Relaxed structures: BeAg2GeSe4

In BeAg2GeSe4, one Se atom in 16 was replaced by P, S or As. All runs used one cell of 32 atoms, in which the atoms and the lattice relaxed.

BeAg2GeSe4 (I-4), relaxed in PBEsol:
{"group": "I-4", "cell": {"a": 5.832, "c": 10.536}, "sites": [["Ag", "2a", 0, 0, 0], ["Ag", "2d", 0, 0.5, 0.75], ["Be", "2b", 0, 0, 0.5], ["Ge", "2c", 0, 0.5, 0.25], ["Se", "8g", 0.2085, 0.761, 0.3826]]}

BeAg2GeSe4 (I-4), relaxed in r2SCAN+D3(BJ):
{"group": "I-4", "cell": {"a": 5.91, "c": 10.343}, "sites": [["Ag", "2a", 0, 0, 0], ["Ag", "2d", 0, 0.5, 0.75], ["Be", "2b", 0, 0, 0.5], ["Ge", "2c", 0, 0.5, 0.25], ["Se", "8g", 0.2027, 0.759, 0.382]]}

P substituting for Se in BeAg2GeSe4 (I-4), 1 in 16, relaxed in r2SCAN:
32
Lattice="5.8707 -5.9537 0.0284 5.8682 5.9511 0.0177 -5.8267 -0.0086 10.399" pbc="T T T"
Ag 5.812 -0.006 0.022
Ag 5.823 5.911 0.034
Se 1.551 -1.765 1.221
Se 4.35 -4.174 1.252
Se 7.357 -1.761 1.261
Se 4.348 1.785 1.261
Ag 3.005 -0.043 2.614
Ag 8.816 -0.026 2.616
Ge 5.905 2.967 2.631
Ge 5.862 -2.983 2.661
Se 1.238 1.443 3.964
Se 7.093 1.418 4.016
Se 4.704 4.518 3.973
Se 4.633 -1.487 4.108
Be 0.062 -0.002 5.186
Ag 3.013 2.926 5.25
Be 5.871 -0.001 5.265
Ag 2.788 -2.882 5.527
P 1.41 -1.115 6.407
Se -1.413 1.209 6.379
Se 1.443 4.72 6.436
Se 4.528 1.215 6.548
Ag 0.289 -2.876 7.621
Ge -2.896 -0.029 7.785
Ge 2.89 -0.032 7.777
Ag -0.001 2.946 7.816
Se -1.639 -1.597 9.077
Se 1.778 -4.468 9.222
Se 4.121 -1.543 9.193
Se 1.761 1.535 9.199
Be 2.965 -2.988 10.429
Be 2.995 2.959 10.387

P substituting for Se in BeAg2GeSe4 (I-4), 1 in 16, relaxed in PBEsol:
32
Lattice="5.7596 -5.8677 0.0426 5.7545 5.8626 0.0242 -5.6969 -0.014 10.4523" pbc="T T T"
Ag 5.684 5.804 0.049
Se 1.544 -1.693 1.221
Se 4.256 -4.136 1.257
Se 7.226 -1.686 1.275
Se 4.25 1.739 1.265
Ag 2.993 -0.059 2.635
Ag 8.668 -0.026 2.647
Ge 5.753 -2.936 2.695
Ge 5.805 2.922 2.656
Se 1.258 1.393 3.976
Se 4.574 4.451 4.019
Se 7 1.376 4.061
Se 4.497 -1.474 4.182
Be 0.047 0.008 5.195
Be 5.756 -0.003 5.304
Ag 2.94 2.864 5.287
Ag 2.708 -2.87 5.594
P 1.367 -1.091 6.43
Se -1.358 1.23 6.417
Se 1.412 4.621 6.461
Se 4.479 1.25 6.59
Ag 0.383 -2.864 7.684
Ge -2.816 -0.044 7.833
Ge 2.846 -0.021 7.816
Ag 0.029 2.903 7.86
Se -1.533 -1.616 9.116
Se 4.078 -1.539 9.245
Se 1.73 -4.418 9.316
Se 1.703 1.517 9.275
Be 2.961 2.916 10.443
Be 2.916 -2.944 10.5
Ag -0.024 -0.029 10.482

P substituting for Se in BeAg2GeSe4 (I-4), 1 in 16, relaxed in r2SCAN+D3(BJ):
32
Lattice="5.8336 -5.9316 0.0411 5.8291 5.9271 0.0241 -5.7716 -0.0133 10.2961" pbc="T T T"
Ag 5.744 -0.016 0.038
Ag 11.59 -0.062 0.09
Se 4.321 -4.15 1.245
Se 1.549 -1.743 1.211
Se 7.309 -1.741 1.261
Se 4.318 1.793 1.253
Ag 3.026 -0.052 2.589
Ag 8.785 -0.035 2.6
Ge 5.877 2.957 2.617
Ge 5.828 -2.971 2.651
Se 1.242 1.424 3.912
Se 7.06 1.402 3.982
Se 4.671 4.493 3.955
Se 4.602 -1.491 4.1
Be 0.061 0.003 5.129
Be 5.838 0.001 5.227
Ag 2.984 2.897 5.211
Ag 2.759 -2.885 5.495
P 1.406 -1.096 6.344
Se -1.392 1.214 6.317
Se 1.441 4.703 6.372
Se 4.52 1.224 6.503
Ag 0.347 -2.874 7.563
Ge -2.86 -0.034 7.712
Ge 2.884 -0.027 7.709
Ag 0.034 2.925 7.743
Se -1.604 -1.612 8.977
Se 4.105 -1.552 9.102
Se 1.756 1.518 9.138
Se 1.777 -4.47 9.167
Be 2.953 -2.977 10.34
Be 2.991 2.948 10.292

S substituting for Se in BeAg2GeSe4 (I-4), 1 in 16, relaxed in r2SCAN:
32
Lattice="5.9071 -5.937 -0.0124 5.907 5.9369 -0.0103 -5.9279 0.002 10.4108" pbc="T T T"
Ag 5.89 -0.017 0.004
Se 4.371 -4.193 1.221
Se 1.531 -1.778 1.201
Se 7.423 -1.776 1.241
Se 4.373 1.77 1.219
Ge 5.89 -2.989 2.61
Ag 2.952 -0.013 2.581
Ag 8.87 -0.022 2.615
Ge 5.918 2.963 2.591
Se 4.683 -1.454 3.984
Se 1.219 1.431 3.985
Se 7.111 1.433 3.976
Se 4.764 4.512 3.984
Be 5.888 -0.004 5.185
Ag 2.968 3.007 5.185
Ag 2.852 -2.889 5.296
Be 0.074 -0.019 5.265
S 1.433 -1.111 6.45
Se -1.449 1.191 6.405
Se 4.467 1.204 6.421
Se 1.405 4.73 6.429
Ag 0.074 -2.893 7.697
Ge -2.963 -0.003 7.802
Ge 2.903 0.007 7.763
Ag -0.048 2.972 7.783
Se 1.717 -4.406 9.148
Se -1.756 -1.563 9.139
Se 4.085 -1.543 9.136
Se 1.711 1.527 9.153
Be 2.904 -2.974 10.392
Ag 5.866 -0.022 10.366
Be 2.939 2.953 10.372

S substituting for Se in BeAg2GeSe4 (I-4), 1 in 16, relaxed in PBEsol:
32
Lattice="5.8024 -5.8297 -0.0117 5.803 5.8304 -0.0112 -5.8231 0.0001 10.5048" pbc="T T T"
Be 8.675 -2.925 -0.016
Ag 5.788 -0.022 -0.001
Se 4.281 -4.154 1.221
Se 1.516 -1.714 1.204
Se 7.307 -1.71 1.247
Se 4.283 1.698 1.22
Ge 5.784 -2.936 2.634
Ag 2.895 -0.013 2.606
Ag 8.709 -0.014 2.636
Ge 5.811 2.909 2.614
Se 4.565 -1.412 4.028
Se 1.234 1.393 4.031
Se 7.022 1.399 4.024
Se 4.644 4.451 4.024
Be 5.787 -0.003 5.231
Ag 2.922 2.952 5.234
Ag 2.803 -2.831 5.344
Be 0.074 -0.021 5.312
S 1.396 -1.129 6.5
Se -1.416 1.203 6.45
Se 4.408 1.219 6.473
Se 1.366 4.605 6.478
Ag 0.077 -2.836 7.767
Ge 2.855 0.006 7.835
Ge -2.913 -0.005 7.873
Ag -0.052 2.913 7.852
Se 1.648 -4.313 9.239
Se -1.692 -1.552 9.228
Se 4.048 -1.531 9.232
Se 1.644 1.51 9.245
Ag 5.766 -0.023 10.458
Be 2.887 2.898 10.464

S substituting for Se in BeAg2GeSe4 (I-4), 1 in 16, relaxed in r2SCAN+D3(BJ):
32
Lattice="5.8767 -5.9094 -0.0111 5.8765 5.9092 -0.0086 -5.8949 0.0024 10.3125" pbc="T T T"
Be 8.784 -2.962 -0.016
Ag 5.855 -0.019 0.005
Se 4.346 -4.175 1.208
Se 1.527 -1.765 1.187
Se 7.386 -1.763 1.23
Se 4.348 1.761 1.207
Ge 5.859 -2.975 2.588
Ag 2.941 -0.014 2.557
Ag 8.829 -0.026 2.592
Ge 5.89 2.949 2.568
Se 1.218 1.422 3.948
Se 7.08 1.421 3.941
Se 4.655 -1.448 3.955
Se 4.74 4.494 3.952
Be 5.858 -0.004 5.138
Ag 2.953 2.995 5.138
Be 0.074 -0.015 5.214
Ag 2.83 -2.875 5.255
Se -1.441 1.191 6.339
S 1.425 -1.102 6.389
Se 4.449 1.204 6.361
Se 1.395 4.705 6.369
Ag 0.086 -2.881 7.617
Ge -2.945 -0.004 7.729
Ge 2.891 0.011 7.694
Ag -0.047 2.954 7.709
Se -1.739 -1.562 9.049
Se 1.707 -4.386 9.068
Se 4.067 -1.539 9.053
Se 1.701 1.523 9.074
Ag 5.834 -0.024 10.27
Be 2.928 2.941 10.275

As substituting for Se in BeAg2GeSe4 (I-4), 1 in 16, spin-polarized, relaxed in r2SCAN:
32
Lattice="5.8859 -5.9746 0.0697 5.8779 5.9664 0.0467 -5.7754 -0.017 10.3976" pbc="T T T"
Ag 5.789 -0.015 0.061
Ag 5.8 5.911 0.099
Se 4.367 -4.157 1.285
Se 1.566 -1.743 1.253
Se 7.376 -1.745 1.296
Se 4.363 1.819 1.289
Ag 3.066 -0.046 2.643
Ge 5.886 -2.976 2.693
Ag 8.888 -0.048 2.651
Ge 5.923 2.987 2.665
Se 1.234 1.446 3.941
Se 7.109 1.405 4.016
Se 4.697 4.511 4.025
Se 4.672 -1.489 4.154
Be 0.021 0.036 5.146
Be 5.91 0.008 5.307
Ag 2.973 2.904 5.29
Ag 2.842 -3.009 5.441
As 1.428 -1.153 6.417
Se -1.353 1.236 6.439
Se 1.488 4.773 6.458
Se 4.559 1.232 6.563
Ag 0.35 -3.021 7.752
Ge -2.839 -0.031 7.804
Ge 2.983 -0.029 7.859
Ag 0.142 2.946 7.851
Se -1.584 -1.613 9.089
Se 4.219 -1.568 9.237
Se 1.867 -4.519 9.326
Se 1.841 1.522 9.284
Be -2.812 -2.988 10.402
Be 3.045 -2.988 10.487

As substituting for Se in BeAg2GeSe4 (I-4), 1 in 16, spin-polarized, relaxed in PBEsol:
32
Lattice="5.7854 -5.8729 0.0677 5.7765 5.8639 0.0432 -5.6819 -0.0174 10.4748" pbc="T T T"
Ag 5.691 -0.005 0.054
Ag 5.7 5.81 0.092
Se 4.281 -4.116 1.283
Se 1.555 -1.674 1.252
Se 7.263 -1.673 1.289
Se 4.271 1.757 1.288
Ge 5.792 -2.922 2.714
Ag 3.026 -0.049 2.661
Ag 8.734 -0.038 2.667
Ge 5.825 2.936 2.682
Se 1.248 1.394 3.976
Se 7.016 1.359 4.057
Se 4.568 4.439 4.058
Se 4.547 -1.457 4.199
Be 0.005 0.031 5.178
Be 5.795 0.006 5.348
Ag 2.914 2.846 5.324
Ag 2.792 -2.976 5.473
As 1.374 -1.167 6.441
Se -1.31 1.253 6.482
Se 1.448 4.657 6.491
Se 4.493 1.253 6.609
Ag 0.345 -2.974 7.829
Ge -2.788 -0.033 7.86
Ge 2.914 -0.038 7.894
Ag 0.137 2.905 7.909
Se -1.518 -1.6 9.169
Se 4.171 -1.552 9.304
Se 1.772 1.508 9.349
Se 1.8 -4.434 9.402
Be -2.768 -2.937 10.474
Be 2.986 -2.934 10.56

As substituting for Se in BeAg2GeSe4 (I-4), 1 in 16, spin-polarized, relaxed in r2SCAN+D3(BJ):
32
Lattice="5.8381 -5.9735 0.1042 5.8213 5.9566 0.0691 -5.6723 -0.0235 10.2414" pbc="T T T"
Ag 5.647 -0.052 0.121
Ag 11.498 -0.104 0.261
Se 1.562 -1.705 1.244
Se 4.327 -4.114 1.292
Se 7.314 -1.712 1.316
Se 4.32 1.859 1.288
Ag 3.154 -0.084 2.596
Ag 8.911 -0.091 2.641
Ge 5.855 -2.968 2.701
Ge 5.896 2.985 2.667
Se 1.251 1.409 3.839
Se 7.079 1.37 3.958
Se 4.661 4.471 4.046
Se 4.639 -1.518 4.182
Be 0.026 0.053 5.066
Be 5.871 0.018 5.263
Ag 2.891 2.854 5.265
Ag 2.768 -3.034 5.438
As 1.44 -1.101 6.341
Se -1.313 1.266 6.347
Se 1.498 4.797 6.373
Se 4.558 1.262 6.512
Ag 0.5 -3.051 7.627
Ge -2.766 -0.03 7.7
Ag 0.265 2.903 7.732
Ge 3.006 -0.022 7.789
Se -1.509 -1.649 8.916
Se 4.234 -1.609 9.096
Se 1.857 1.485 9.236
Se 1.883 -4.554 9.273
Be -2.744 -2.972 10.25
Be 3.049 -2.982 10.364
